Relaxed structures: HfTa2ZrSi4

One point defect at a time was put into HfTa2ZrSi4: Ta-on-Zr antisite; Hf vacancy. The perfect cell has 32 atoms. Its lattice was held, and the atoms relaxed.

A neutral Ta-on-Zr antisite in HfTa2ZrSi4 (Pmm2), 32-atom cell, relaxed in r2SCAN (VASP):
{"group": "Amm2", "cell": {"a": 8.506, "b": 12.165, "c": 10.44}, "sites": [["Hf", "4e", 0.5, 0.123, 0.6432], ["Hf", "4e", 0.5, 0.1249, 0.1388], ["Si", "4c", 0.2407, 0, 0.5528], ["Si", "4c", 0.2444, 0, 0.0527], ["Si", "8f", 0.2409, 0.1265, 0.3052], ["Si", "8f", 0.2413, 0.2461, 0.5642], ["Si", "8f", 0.2435, 0.1213, 0.8116], ["Ta", "2a", 0, 0, 0.3868], ["Ta", "2a", 0, 0, 0.8909], ["Ta", "2b", 0.5, 0, 0.8908], ["Ta", "4d", 0, 0.1233, 0.6416], ["Ta", "4d", 0, 0.1258, 0.1397], ["Ta", "4d", 0, 0.2493, 0.8926], ["Zr", "2b", 0.5, 0, 0.3895], ["Zr", "4e", 0.5, 0.2493, 0.8916]]}

A neutral Ta-on-Zr antisite in HfTa2ZrSi4 (Pmm2), 32-atom cell, relaxed in LDA (VASP):
{"group": "Amm2", "cell": {"a": 8.483, "b": 11.968, "c": 10.288}, "sites": [["Hf", "4e", 0.5, 0.1232, 0.6431], ["Hf", "4e", 0.5, 0.1249, 0.1389], ["Si", "4c", 0.2413, 0, 0.554], ["Si", "4c", 0.2445, 0, 0.0544], ["Si", "8f", 0.2415, 0.126, 0.3054], ["Si", "8f", 0.2418, 0.2464, 0.5625], ["Si", "8f", 0.2439, 0.1218, 0.8111], ["Ta", "2a", 0, 0, 0.3879], ["Ta", "2a", 0, 0, 0.8914], ["Ta", "2b", 0.5, 0, 0.891], ["Ta", "4d", 0, 0.1235, 0.6418], ["Ta", "4d", 0, 0.1258, 0.14], ["Ta", "4d", 0, 0.2495, 0.8921], ["Zr", "2b", 0.5, 0, 0.3899], ["Zr", "4e", 0.5, 0.2494, 0.8916]]}

A neutral Hf vacancy in HfTa2ZrSi4 (Pmm2), 32-atom cell, relaxed in r2SCAN (VASP):
{"group": "Amm2", "cell": {"a": 8.506, "b": 12.165, "c": 10.44}, "sites": [["Hf", "2b", 0.5, 0, 0.5158], ["Hf", "4e", 0.5, 0.2489, 0.0078], ["Si", "4c", 0.2381, 0, 0.2022], ["Si", "4c", 0.2407, 0, 0.6942], ["Si", "8f", 0.2413, 0.1236, 0.4354], ["Si", "8f", 0.242, 0.2474, 0.6648], ["Si", "8f", 0.25, 0.1069, 0.943], ["Ta", "2a", 0, 0, 0.0249], ["Ta", "2a", 0, 0, 0.5206], ["Ta", "4d", 0, 0.1264, 0.7637], ["Ta", "4d", 0, 0.1295, 0.2686], ["Ta", "4d", 0, 0.2452, 0.0059], ["Zr", "4e", 0.5, 0.123, 0.2578], ["Zr", "4e", 0.5, 0.123, 0.7689]]}

A neutral Hf vacancy in HfTa2ZrSi4 (Pmm2), 32-atom cell, relaxed in LDA (VASP):
{"group": "Amm2", "cell": {"a": 8.483, "b": 11.968, "c": 10.288}, "sites": [["Hf", "2b", 0.5, 0, 0.5155], ["Hf", "4e", 0.5, 0.2489, 0.0095], ["Si", "4c", 0.2399, 0, 0.1943], ["Si", "4c", 0.2415, 0, 0.6898], ["Si", "8f", 0.2425, 0.1243, 0.4338], ["Si", "8f", 0.2426, 0.2472, 0.6704], ["Si", "8f", 0.2491, 0.1103, 0.9425], ["Ta", "2a", 0, 0, 0.0229], ["Ta", "2a", 0, 0, 0.5191], ["Ta", "4d", 0, 0.1262, 0.7647], ["Ta", "4d", 0, 0.1283, 0.2686], ["Ta", "4d", 0, 0.246, 0.0087], ["Zr", "4e", 0.5, 0.1228, 0.7701], ["Zr", "4e", 0.5, 0.1231, 0.2579]]}
